Relaxed structures: CdHgZn2Te4

In CdHgZn2Te4, every Zn atom was replaced by Be or Mn. Each began in the structure of CdHgZn2Te4, and the atoms and the lattice relaxed within its symmetry.

CdHgZn2Te4 (P3m1), relaxed in HSE06 (our DFT code):
{"group": "P3m1", "cell": {"a": 4.48, "c": 14.801}, "sites": [["Cd", "1b", "1/3", "2/3", 0.9953], ["Hg", "1c", "2/3", "1/3", 0.2597], ["Te", "1b", "1/3", "2/3", 0.1864], ["Te", "1b", "1/3", "2/3", 0.6868], ["Te", "1c", "2/3", "1/3", 0.4502], ["Te", "1c", "2/3", "1/3", 0.9229], ["Zn", "1b", "1/3", "2/3", 0.506], ["Zn", "1c", "2/3", "1/3", 0.7428]]}

CdHgZn2Te4 (P3m1), relaxed in LDA (CP2K):
{"group": "P3m1", "cell": {"a": 4.394, "c": 14.58}, "sites": [["Cd", "1b", "1/3", "2/3", 0.9951], ["Hg", "1c", "2/3", "1/3", 0.261], ["Te", "1b", "1/3", "2/3", 0.1855], ["Te", "1b", "1/3", "2/3", 0.6867], ["Te", "1c", "2/3", "1/3", 0.4516], ["Te", "1c", "2/3", "1/3", 0.9213], ["Zn", "1b", "1/3", "2/3", 0.5066], ["Zn", "1c", "2/3", "1/3", 0.7421]]}

CdHgBe2Te4 (P3m1), relaxed in HSE06 (our DFT code):
{"group": "P3m1", "cell": {"a": 4.271, "c": 14.444}, "sites": [["Be", "1b", "1/3", "2/3", 0.5149], ["Be", "1c", "2/3", "1/3", 0.7363], ["Cd", "1b", "1/3", "2/3", 0.9907], ["Hg", "1c", "2/3", "1/3", 0.2722], ["Te", "1b", "1/3", "2/3", 0.1836], ["Te", "1b", "1/3", "2/3", 0.6844], ["Te", "1c", "2/3", "1/3", 0.4641], ["Te", "1c", "2/3", "1/3", 0.9039]]}

CdHgBe2Te4 (P3m1), relaxed in PBEsol (our DFT code):
{"group": "P3m1", "cell": {"a": 4.236, "c": 14.347}, "sites": [["Be", "1b", "1/3", "2/3", 0.5143], ["Be", "1c", "2/3", "1/3", 0.736], ["Cd", "1b", "1/3", "2/3", 0.991], ["Hg", "1c", "2/3", "1/3", 0.2726], ["Te", "1b", "1/3", "2/3", 0.1831], ["Te", "1b", "1/3", "2/3", 0.6846], ["Te", "1c", "2/3", "1/3", 0.4644], ["Te", "1c", "2/3", "1/3", 0.9041]]}

CdHgMn2Te4 (P3m1), spin-polarized, not the ground state, relaxed in PBEsol (our DFT code):
{"group": "P3m1", "cell": {"a": 4.525, "c": 14.605}, "sites": [["Cd", "1b", "1/3", "2/3", 0.9959], ["Hg", "1c", "2/3", "1/3", 0.2568], ["Mn", "1b", "1/3", "2/3", 0.5024], ["Mn", "1c", "2/3", "1/3", 0.7421], ["Te", "1b", "1/3", "2/3", 0.1882], ["Te", "1b", "1/3", "2/3", 0.6882], ["Te", "1c", "2/3", "1/3", 0.4499], ["Te", "1c", "2/3", "1/3", 0.9264]]}

CdHgMn2Te4 (P3m1), spin-polarized, not the ground state, relaxed in r2SCAN (our DFT code):
{"group": "P3m1", "cell": {"a": 4.579, "c": 14.896}, "sites": [["Cd", "1b", "1/3", "2/3", 0.9969], ["Hg", "1c", "2/3", "1/3", 0.2553], ["Mn", "1b", "1/3", "2/3", 0.5021], ["Mn", "1c", "2/3", "1/3", 0.7447], ["Te", "1b", "1/3", "2/3", 0.1876], ["Te", "1b", "1/3", "2/3", 0.6877], ["Te", "1c", "2/3", "1/3", 0.4465], ["Te", "1c", "2/3", "1/3", 0.9293]]}

CdHgMn2Te4 (P3m1), spin-polarized, not the ground state, relaxed in LDA (CP2K):
{"group": "P3m1", "cell": {"a": 4.494, "c": 14.527}, "sites": [["Cd", "1b", "1/3", "2/3", 0.9958], ["Hg", "1c", "2/3", "1/3", 0.2573], ["Mn", "1b", "1/3", "2/3", 0.5024], ["Mn", "1c", "2/3", "1/3", 0.7419], ["Te", "1b", "1/3", "2/3", 0.1881], ["Te", "1b", "1/3", "2/3", 0.6881], ["Te", "1c", "2/3", "1/3", 0.4504], ["Te", "1c", "2/3", "1/3", 0.926]]}

CdHgMn2Te4 (P3m1), held on the lattice of CdHgZn2Te4, spin-polarized, relaxed in HSE06 (our DFT code):
{"group": "P3m1", "cell": {"a": 4.48, "c": 14.801}, "sites": [["Cd", "1b", "1/3", "2/3", 0.9986], ["Hg", "1c", "2/3", "1/3", 0.2554], ["Mn", "1b", "1/3", "2/3", 0.5021], ["Mn", "1c", "2/3", "1/3", 0.7462], ["Te", "1b", "1/3", "2/3", 0.1871], ["Te", "1b", "1/3", "2/3", 0.6867], ["Te", "1c", "2/3", "1/3", 0.4439], ["Te", "1c", "2/3", "1/3", 0.93]]}

CdHgMn2Te4 (P3m1), held on the lattice of CdHgZn2Te4, spin-polarized, relaxed in PBEsol (our DFT code):
{"group": "P3m1", "cell": {"a": 4.426, "c": 14.65}, "sites": [["Cd", "1b", "1/3", "2/3", 0.9973], ["Hg", "1c", "2/3", "1/3", 0.259], ["Mn", "1b", "1/3", "2/3", 0.5038], ["Mn", "1c", "2/3", "1/3", 0.7433], ["Te", "1b", "1/3", "2/3", 0.1866], ["Te", "1b", "1/3", "2/3", 0.6867], ["Te", "1c", "2/3", "1/3", 0.4487], ["Te", "1c", "2/3", "1/3", 0.9246]]}

CdHgMn2Te4 (P3m1), held on the lattice of CdHgZn2Te4, spin-polarized, relaxed in r2SCAN (our DFT code):
{"group": "P3m1", "cell": {"a": 4.463, "c": 14.8}, "sites": [["Cd", "1b", "1/3", "2/3", 0.9982], ["Hg", "1c", "2/3", "1/3", 0.2571], ["Mn", "1b", "1/3", "2/3", 0.503], ["Mn", "1c", "2/3", "1/3", 0.7454], ["Te", "1b", "1/3", "2/3", 0.1864], ["Te", "1b", "1/3", "2/3", 0.6865], ["Te", "1c", "2/3", "1/3", 0.4456], ["Te", "1c", "2/3", "1/3", 0.9278]]}
